Crystal record: Sn2PtS6 (P-31m)

Sn2PtS6 was built from Sn2PtSe6 (P-31m; itself made from SnSe2 by substitution) by replacing Se by S.

How was it computed?
r2SCAN+rVV10: meta-GGA DFT (our DFT code), gave the structure
HSE06: hybrid DFT (VASP), at the r2SCAN+rVV10 geometry
rVV10: plane-wave DFT (our DFT code), relaxed for itself
OFR2: meta-GGA DFT (VASP), at the r2SCAN+rVV10 geometry

Computing times, on virtual CPUs of a shared AMD EPYC server
Method | k-points | One run
r2SCAN+rVV10 (our DFT code) | 5×5×4 | 24 s on 1 CPU
rVV10 (our DFT code) | 5×5×4 | 23 s on 1 CPU
r2SCAN (VASP) | 5×5×4 | not given
OFR2 (VASP) | 5×5×4 | not given
DD-RSH-CAM (VASP) | 3×3×3 | not given
HSE06 (VASP) | 3×3×3 | not given
One run is the wall time to compute the 9-atom cell from scratch, at fixed geometry with those k-points, plus any analysis of its bands, orbitals and charges, which differs between methods. One run of DD-RSH-CAM (VASP) leaves out the run for its permittivity.

Spin-orbit coupling is left out of the properties listed below, though the crystal holds Pt. The formation energy's elemental references include the S8 molecule. OFR2 is an orbital-free form of r2SCAN, made for metals, which takes the density's Laplacian in place of the kinetic energy density. OFR2 typically makes a semiconductor's gap 1.0 eV too narrow.

Where are the atoms?
The crystal is trigonal, P-31m (No. 162), with a = 6.258 Å, c = 5.874 Å. Its sites are S 6k (0, 0.3109, 0.237); Sn 2c (1/3, 2/3, 0); Pt 1a (0, 0, 0). Sn has 6 S at 2.57 Å; Pt has 6 S at 2.39 Å.

What does the calculation predict?
Property | Method and value
Band gap (eV) | r2SCAN+rVV10 gives 1.73, HSE06 gives 2.40, rVV10 gives 1.20, OFR2 gives 1.58
Formation energy (eV/atom) | r2SCAN+rVV10 gives −0.602, rVV10 gives −0.519
Volume per atom (Å³) | r2SCAN+rVV10 gives 22.14, rVV10 gives 22.54
Bulk modulus (GPa) | rVV10 gives 38
Harmonic-mean electron mass (m_e) | r2SCAN+rVV10 gives 0.687, rVV10 gives 0.672, OFR2 gives 0.714
Harmonic-mean hole mass (m_e) | rVV10 gives 0.45, OFR2 gives 1.38
Shear modulus (GPa) | rVV10 gives 21

In r2SCAN+rVV10 the gap is indirect; the valence edge is mainly S p; the conduction edge is mainly S p and Pt d.

What is known of its stability?
At 0 K, r2SCAN+rVV10 finds no imaginary vibration at the zone centre.